Crystal record: Au3Ag4Cu2In3 (P3m1)

This crystal was modelled from Au3Ag4Cu2Sn3 (P3m1; itself made from Ag3Sn by substitution) by replacing Sn by In.

Method
Our DFT code relaxed the cell in r2SCAN, with our DFT code's soft PAW datasets, plane waves to 500 eV, Gaussian smearing of 0.1 eV. A copy was also relaxed with the hybrid HSE06 (our DFT code), PBEsol (our DFT code) and the machine-learned potential PET-MAD-S 1.6.

Computing times, on virtual CPUs of a shared Intel Xeon server
Method | k-points | One run
r2SCAN (our DFT code) | 11×11×1 | 2.3 min on 1 CPU
r2SCAN (GPAW) | 11×11×1 | not given
PBEsol (our DFT code) | 11×11×1 | 1.7 min on 1 CPU
HSE06 (our DFT code) | 10×10×1 | 2.2 min on 6 CPUs
PET-MAD-S 1.6 | n/a | under 1 s on 1 CPU
One run is the wall time to compute the 12-atom cell from scratch, at fixed geometry with those k-points, plus any analysis of its bands, orbitals and charges, which differs between methods.

A machine-learned potential finds that this structure, once disturbed, distorts and gains at least 15 meV per atom. HSE06 tends to make a metal's bands too wide and its moments too large, so a GGA is often nearer to measurement. The density of states is a broadened average over interpolated bands, and can be 20% or more from the value at the Fermi level itself.

Properties
Method | Formation energy (eV/atom) | Volume per atom (Å³) | Density of states within 0.4 eV of E_F (states/eV per atom)
r2SCAN | 0.050 | 17.93 | 0.26
HSE06 | 0.022 | 18.17 | 0.21
PBEsol | 0.052 | 17.35 | 0.27
PET-MAD-S 1.6 | 0.056 | 17.97 | n/a

It has no band gap in r2SCAN. It has none in HSE06 either.

Stability
In r2SCAN it is unstable against its elements.

Structure
The crystal is trigonal (P3m1). Its primitive cell in POSCAR format:
Au3Ag4Cu2In3
1.0
3.0501 0 0
-1.525 2.6414 0
0 0 26.712
Cu Ag In Au
2 4 3 3
Direct
0 0 0.4266
0 0 0.5745
0.3333 0.6667 0.1739
0 0 0.0889
0 0 0.2591
0 0 0.7407
0.3333 0.6667 0.9986
0.3333 0.6667 0.3486
0.3333 0.6667 0.6522
0.3333 0.6667 0.5005
0.3333 0.6667 0.8252
0 0 0.9113